Relaxed structures: Hf2WTiO8

Biaxial strain was applied to Hf2WTiO8 in the (001) plane. Positive strain is tensile. Indices refer to the conventional cell of the ordered crystal (Pm). The atoms and the rest of the lattice relaxed, so that the only stress is the imposed one.

Hf2WTiO8 (Pm), -0.8% biaxial strain in the (001) plane, spin-polarized, relaxed in PBEsol (VASP):
{"group": "Pm", "cell": {"a": 4.732, "b": 3.047, "c": 9.61, "beta": 90.59}, "sites": [["Hf", "1a", 0.5043, 0, 0.7428], ["Hf", "1b", 0.0074, 0.5, 0.0018], ["O", "1a", 0.1888, 0, 0.5883], ["O", "1a", 0.2071, 0, 0.1083], ["O", "1a", 0.7966, 0, 0.4007], ["O", "1a", 0.8018, 0, 0.904], ["O", "1b", 0.2849, 0.5, 0.3492], ["O", "1b", 0.3011, 0.5, 0.845], ["O", "1b", 0.6884, 0.5, 0.1527], ["O", "1b", 0.7048, 0.5, 0.6451], ["Ti", "1b", 0.0071, 0.5, 0.5012], ["W", "1a", 0.5078, 0, 0.2609]]}

Hf2WTiO8 (Pm), -1.6% biaxial strain in the (001) plane, spin-polarized, relaxed in PBEsol (VASP):
{"group": "Pm", "cell": {"a": 4.694, "b": 3.023, "c": 9.711, "beta": 90.64}, "sites": [["Hf", "1a", 0.5039, 0, 0.7426], ["Hf", "1b", 0.0076, 0.5, 0.0014], ["O", "1a", 0.1934, 0, 0.5865], ["O", "1a", 0.2116, 0, 0.1068], ["O", "1a", 0.7924, 0, 0.4024], ["O", "1a", 0.7963, 0, 0.9058], ["O", "1b", 0.2799, 0.5, 0.3479], ["O", "1b", 0.2962, 0.5, 0.8432], ["O", "1b", 0.6948, 0.5, 0.1548], ["O", "1b", 0.7097, 0.5, 0.647], ["Ti", "1b", 0.0066, 0.5, 0.5007], ["W", "1a", 0.5075, 0, 0.2608]]}

Hf2WTiO8 (Pm), -2.4% biaxial strain in the (001) plane, spin-polarized, relaxed in PBEsol (VASP):
{"group": "Pm", "cell": {"a": 4.656, "b": 2.998, "c": 9.806, "beta": 90.69}, "sites": [["Hf", "1a", 0.5035, 0, 0.7424], ["Hf", "1b", 0.0077, 0.5, 0.001], ["O", "1a", 0.1984, 0, 0.5847], ["O", "1a", 0.2164, 0, 0.1053], ["O", "1a", 0.788, 0, 0.404], ["O", "1a", 0.7904, 0, 0.9076], ["O", "1b", 0.2747, 0.5, 0.3467], ["O", "1b", 0.291, 0.5, 0.8414], ["O", "1b", 0.7016, 0.5, 0.1569], ["O", "1b", 0.7151, 0.5, 0.6489], ["Ti", "1b", 0.0061, 0.5, 0.5003], ["W", "1a", 0.5071, 0, 0.2607]]}

Hf2WTiO8 (Pm), -2.4% biaxial strain in the (001) plane, other dimensions held, spin-polarized, relaxed in PBEsol (VASP):
{"group": "Pm", "cell": {"a": 4.656, "b": 2.998, "c": 9.518, "beta": 90.49}, "sites": [["Hf", "1a", 0.5044, 0, 0.7423], ["Hf", "1b", 0.007, 0.5, 0.0014], ["O", "1a", 0.1983, 0, 0.5854], ["O", "1a", 0.2137, 0, 0.1063], ["O", "1a", 0.7911, 0, 0.9071], ["O", "1a", 0.7927, 0, 0.4046], ["O", "1b", 0.2754, 0.5, 0.3467], ["O", "1b", 0.292, 0.5, 0.8415], ["O", "1b", 0.6954, 0.5, 0.1547], ["O", "1b", 0.7156, 0.5, 0.6477], ["Ti", "1b", 0.0071, 0.5, 0.5011], ["W", "1a", 0.5072, 0, 0.2613]]}
